Relaxed structures: Si3CGe2

The amount of Sb in Si3CGe2 was varied, by putting it in place of one Si atom (site 5 of 6) in cells of 36 and 12 atoms. In each cell the atoms and the lattice relaxed.

Si3CGe2 (P3m1), relaxed in r2SCAN (VASP):
{"group": "P3m1", "cell": {"a": 3.635, "c": 18.312}, "sites": [["C", "1a", 0, 0, 0.6868], ["C", "1b", "1/3", "2/3", 0.3167], ["Ge", "1a", 0, 0, 0.0244], ["Ge", "1b", "1/3", "2/3", 0.2059], ["Ge", "1b", "1/3", "2/3", 0.526], ["Ge", "1b", "1/3", "2/3", 0.8441], ["Si", "1a", 0, 0, 0.154], ["Si", "1a", 0, 0, 0.3464], ["Si", "1a", 0, 0, 0.4748], ["Si", "1a", 0, 0, 0.7914], ["Si", "1b", "1/3", "2/3", 0.6561], ["Si", "1b", "1/3", "2/3", 0.9733]]}

Si3CGe2 (P3m1), relaxed in PBE (VASP):
{"group": "P3m1", "cell": {"a": 3.662, "c": 18.447}, "sites": [["C", "1a", 0, 0, 0.6861], ["C", "1b", "1/3", "2/3", 0.3173], ["Ge", "1a", 0, 0, 0.0248], ["Ge", "1b", "1/3", "2/3", 0.207], ["Ge", "1b", "1/3", "2/3", 0.5262], ["Ge", "1b", "1/3", "2/3", 0.8436], ["Si", "1a", 0, 0, 0.1545], ["Si", "1a", 0, 0, 0.3463], ["Si", "1a", 0, 0, 0.4745], ["Si", "1a", 0, 0, 0.7901], ["Si", "1b", "1/3", "2/3", 0.6567], ["Si", "1b", "1/3", "2/3", 0.973]]}

Sb substituting for Si (site 5 of 6) in Si3CGe2 (P3m1), 5.56% Sb, spin-polarized, relaxed in r2SCAN (VASP):
{"group": "P31m", "cell": {"a": 6.35, "c": 18.342}, "sites": [["C", "1a", 0, 0, 0.3136], ["C", "2b", "1/3", "2/3", 0.3114], ["C", "3c", 0, 0.4117, 0.6863], ["Ge", "1a", 0, 0, 0.9666], ["Ge", "2b", "1/3", "2/3", 0.9798], ["Ge", "3c", 0, 0.33, 0.155], ["Ge", "3c", 0, 0.3401, 0.4732], ["Ge", "3c", 0, 0.3522, 0.7939], ["Sb", "1a", 0, 0, 0.6605], ["Si", "1a", 0, 0, 0.2096], ["Si", "1a", 0, 0, 0.5184], ["Si", "1a", 0, 0, 0.8328], ["Si", "2b", "1/3", "2/3", 0.2066], ["Si", "2b", "1/3", "2/3", 0.5278], ["Si", "2b", "1/3", "2/3", 0.6571], ["Si", "2b", "1/3", "2/3", 0.8514], ["Si", "3c", 0, 0.3243, 0.0255], ["Si", "3c", 0, 0.3358, 0.3429]]}

Sb substituting for Si (site 5 of 6) in Si3CGe2 (P3m1), 5.56% Sb, spin-polarized, relaxed in PBE (VASP):
{"group": "P31m", "cell": {"a": 6.393, "c": 18.487}, "sites": [["C", "1a", 0, 0, 0.3139], ["C", "2b", "1/3", "2/3", 0.3115], ["C", "3c", 0, 0.4119, 0.686], ["Ge", "1a", 0, 0, 0.966], ["Ge", "2b", "1/3", "2/3", 0.9799], ["Ge", "3c", 0, 0.3297, 0.1553], ["Ge", "3c", 0, 0.3405, 0.473], ["Ge", "3c", 0, 0.3527, 0.7933], ["Sb", "1a", 0, 0, 0.6608], ["Si", "1a", 0, 0, 0.2102], ["Si", "1a", 0, 0, 0.5187], ["Si", "1a", 0, 0, 0.8321], ["Si", "2b", "1/3", "2/3", 0.207], ["Si", "2b", "1/3", "2/3", 0.5283], ["Si", "2b", "1/3", "2/3", 0.6574], ["Si", "2b", "1/3", "2/3", 0.8513], ["Si", "3c", 0, 0.3235, 0.0256], ["Si", "3c", 0, 0.3358, 0.3425]]}

Sb substituting for Si (site 5 of 6) in Si3CGe2 (P3m1), 16.7% Sb, relaxed in r2SCAN (VASP) (doubtful):
12
Lattice="3.7721 0 0 -1.886 -3.2667 0 0 0 -18.3569" pbc="T T T"
Si 0 -2.178 -17.873
Ge 0 -2.178 -15.485
Si 0 0 -14.581
C 0 0 -12.659
Si 0 -2.178 -12.157
Ge 0 -2.178 -9.744
Si 0 0 -8.895
Sb 0 0 -6.29
C 0 -2.178 -5.66
Ge 0 -2.178 -3.63
Si 0 0 -2.783
Ge 0 0 -0.384

Sb substituting for Si (site 5 of 6) in Si3CGe2 (P3m1), 16.7% Sb, relaxed in PBE (VASP):
12
Lattice="3.8022 0 0 -1.9011 -3.2928 0 0 0 -18.4901" pbc="T T T"
Si 0 -2.195 -17.999
Ge 0 -2.195 -15.588
Si 0 0 -14.678
C 0 0 -12.748
Si 0 -2.195 -12.258
Ge 0 -2.195 -9.822
Si 0 0 -8.962
Sb 0 0 -6.333
C 0 -2.195 -5.701
Ge 0 -2.195 -3.66
Si 0 0 -2.805
Ge 0 0 -0.385
